Crystal record: U2ReAl3 (P63/mmc)

This crystal was derived from U2OsAl3 (P63/mmc) by replacing Os by Re.

How was it computed?
We optimised the atoms and lattice with plane-wave PBEsol in our DFT code, keeping the symmetry. We then ran PBEsol+SOC (VASP) on the result.

Computing times, on virtual CPUs of a shared AMD EPYC server
Method | k-points | One run
PBEsol (our DFT code) | 7×7×4 | 80 s on 1 CPU
PBEsol+SOC (VASP) | 7×7×4 | not given
r2SCAN (VASP) | 7×7×4 | not given
mBEEF (VASP) | 7×7×4 | not given
One run is the wall time to compute the 12-atom cell from scratch, at fixed geometry with those k-points, plus any analysis of its bands, orbitals and charges, which differs between methods.

PBEsol: This metal's shear constants change too much with the k-mesh or smearing to give. In compounds of U, Np and Pu the orbital moment opposes the spin and is usually the larger, so a spin moment doesn't compare with a measured moment. Several 5f metals to which DFT gives moments, such as δ-Pu and UAl2, really have no magnetic order. Spin-orbit coupling is strong in a 5f shell, and a method leaves it out unless its name or settings say otherwise. Spin-orbit coupling splits 5f bands by about 1 eV, so the gaps, masses and densities of states of a method without it are rough. PBEsol: Without a Hubbard U, the 5f levels lie too near the Fermi level, and PBEsol's volumes for magnetic 5f compounds are typically 4 to 5% below the measured ones. PBEsol+SOC: Without a Hubbard U, the 5f levels lie too near the Fermi level. The density of states is a broadened average over interpolated bands, and can be 20% or more from the value at the Fermi level itself. The spins were started parallel, and another order may lie lower.

Where are the atoms?
data_U2ReAl3
_symmetry_space_group_name_H-M 'P63/mmc'
_symmetry_Int_Tables_number 194
_cell_length_a 5.196
_cell_length_b 5.196
_cell_length_c 9.083
_cell_angle_alpha 90
_cell_angle_beta 90
_cell_angle_gamma 120
loop_
_atom_site_label
_atom_site_fract_x
_atom_site_fract_y
_atom_site_fract_z
Al1 0.3321 0.166 0.25
Re1 0 0 0
U1 0.3333 0.6667 0.0423

What does the calculation predict?
Property | PBEsol | PBEsol+SOC
Formation energy (eV/atom) | −0.087 | n/a
Spin moment per atom (μB) | 0.64 | 0.51
Volume per atom (Å³) | 17.70 | n/a
Density of states within 0.4 eV of E_F (states/eV per atom) | 1.58 | 1.73

It has no band gap in PBEsol, and the states at the Fermi level are mainly U f. r2SCAN in the program VASP disagrees on the density of states within 0.4 eV of E_F, giving 0.86 states/eV per atom. The machine-learned potential SevenNet-0 disagrees on the formation energy, giving −0.260 eV/atom. The hybrid HSE06 in our DFT code has no result, as its electronic state failed the program's own checks. The hybrid HSE06 in the program VASP has no result, as it failed a test of convergence.

What is known of its stability?
At 0 K, PBEsol finds it unstable against strain.